Tetragonal MgZr2ScRu2 from first principles

This crystal was modelled from MgSc3Ru2 (P4/mmm) by replacing 66.7% of the Sc by Zr in an ordered pattern, then rearranging the Zr and Sc atoms into a pattern of space group I4/mmm.

VASP relaxed the cell in r2SCAN, with PBE PAW potentials (Mg, Sc_sv, Zr_sv, Ru_pv), a 450 eV cutoff, Gaussian smearing of 0.1 eV. That geometry also served for v2-sregTM (VASP). A copy was also relaxed with PBEsol (VASP) and the machine-learned potential PET-OMAD-S.

Computing times, on virtual CPUs of a shared Intel Xeon server
Method | k-points | One run
r2SCAN (VASP) | 7×7×7 | not given
r2SCAN (GPAW) | 7×7×7 | 50 min on 8 CPUs
PBEsol (VASP) | 7×7×7 | not given
v2-sregTM (VASP) | 7×7×7 | not given
TPSS (VASP) | 7×7×7 | not given
PET-OMAD-S | n/a | under 1 s on 1 CPU
One run is the wall time to compute the 12-atom cell from scratch, at fixed geometry with those k-points, plus any analysis of its bands, orbitals and charges, which differs between methods.

v2-sregTM is a simplified and regularised form of Tao and Mo's meta-GGA. The density of states is a broadened average over interpolated bands, and can be 20% or more from the value at the Fermi level itself.

data_MgZr2ScRu2
_symmetry_space_group_name_H-M 'I4/mmm'
_symmetry_Int_Tables_number 139
_cell_length_a 4.622
_cell_length_b 4.622
_cell_length_c 21.298
_cell_angle_alpha 90
_cell_angle_beta 90
_cell_angle_gamma 90
loop_
_atom_site_label
_atom_site_fract_x
_atom_site_fract_y
_atom_site_fract_z
Mg1 0 0.5 0.25
Zr1 0 0 0.5
Zr2 0 0 0
Zr3 0 0 0.3502
Sc1 0 0 0.1514
Ru1 0 0.5 0.0777

Property | Method and value
Formation energy (eV/atom) | r2SCAN gives −0.481, PBEsol gives −0.408, PET-OMAD-S gives −0.410
Volume per atom (Å³) | r2SCAN gives 18.96, PBEsol gives 18.50, PET-OMAD-S gives 18.48
Density of states within 0.4 eV of E_F (states/eV per atom) | r2SCAN gives 0.55, PBEsol gives 0.64, v2-sregTM gives 0.60

It has no band gap in r2SCAN, and the states at the Fermi level are mainly Zr d, Ru d and Sc d.

At 0 K, PET-OMAD-S finds it unstable against strain.